Relaxed structures: VPd3

In VPd3, every Pd atom was replaced by Cu, Pt or Au. Each began in the structure of VPd3, and the atoms and the lattice relaxed within its symmetry.

VPd3 (P63/mmc), spin-polarized, relaxed in OFR2 (VASP):
{"group": "P6_3/mmc", "cell": {"a": 5.436, "c": 4.428}, "sites": [["Pd", "6h", 0.1691, 0.3382, 0.25], ["V", "2d", "1/3", "2/3", 0.75]]}

VPd3 (P63/mmc), spin-polarized, relaxed in HISS (our DFT code) (doubtful):
{"group": "P6_3/mmc", "cell": {"a": 5.644, "c": 4.479}, "sites": [["Pd", "6h", 0.1687, 0.3374, 0.25], ["V", "2d", "1/3", "2/3", 0.75]]}

VPd3 (P63/mmc), spin-polarized, relaxed in HSE06 (our DFT code) (doubtful):
{"group": "P6_3/mmc", "cell": {"a": 5.528, "c": 4.477}, "sites": [["Pd", "6h", 0.1687, 0.3375, 0.25], ["V", "2d", "1/3", "2/3", 0.75]]}

VCu3 (P63/mmc), spin-polarized, not the ground state, relaxed in OFR2 (VASP):
{"group": "P6_3/mmc", "cell": {"a": 5.193, "c": 4.152}, "sites": [["Cu", "6h", 0.1647, 0.3294, 0.25], ["V", "2d", "1/3", "2/3", 0.75]]}

VCu3 (P63/mmc), spin-polarized, not the ground state, relaxed in HISS (our DFT code):
{"group": "P6_3/mmc", "cell": {"a": 5.296, "c": 4.402}, "sites": [["Cu", "6h", 0.1613, 0.3226, 0.25], ["V", "2d", "1/3", "2/3", 0.75]]}

VAu3 (P63/mmc), spin-polarized, not the ground state, relaxed in r2SCAN (our DFT code):
{"group": "P6_3/mmc", "cell": {"a": 5.776, "c": 4.725}, "sites": [["Au", "6h", 0.169, 0.3379, 0.25], ["V", "2d", "1/3", "2/3", 0.75]]}

VAu3 (P63/mmc), spin-polarized, not the ground state, relaxed in HSE06 (our DFT code):
{"group": "P6_3/mmc", "cell": {"a": 5.767, "c": 4.808}, "sites": [["Au", "6h", 0.168, 0.336, 0.25], ["V", "2d", "1/3", "2/3", 0.75]]}

VCu3 (P63/mmc), held on the lattice of VPd3, spin-polarized, relaxed in r2SCAN (our DFT code):
{"group": "P6_3/mmc", "cell": {"a": 5.473, "c": 4.458}, "sites": [["Cu", "6h", 0.1614, 0.3229, 0.25], ["V", "2d", "1/3", "2/3", 0.75]]}

VCu3 (P63/mmc), held on the lattice of VPd3, spin-polarized, relaxed in PBEsol (our DFT code):
{"group": "P6_3/mmc", "cell": {"a": 5.425, "c": 4.418}, "sites": [["Cu", "6h", 0.1647, 0.3294, 0.25], ["V", "2d", "1/3", "2/3", 0.75]]}

VCu3 (P63/mmc), held on the lattice of VPd3, spin-polarized, relaxed in HSE06 (our DFT code):
{"group": "P6_3/mmc", "cell": {"a": 5.527, "c": 4.478}, "sites": [["Cu", "6h", 0.1609, 0.3219, 0.25], ["V", "2d", "1/3", "2/3", 0.75]]}
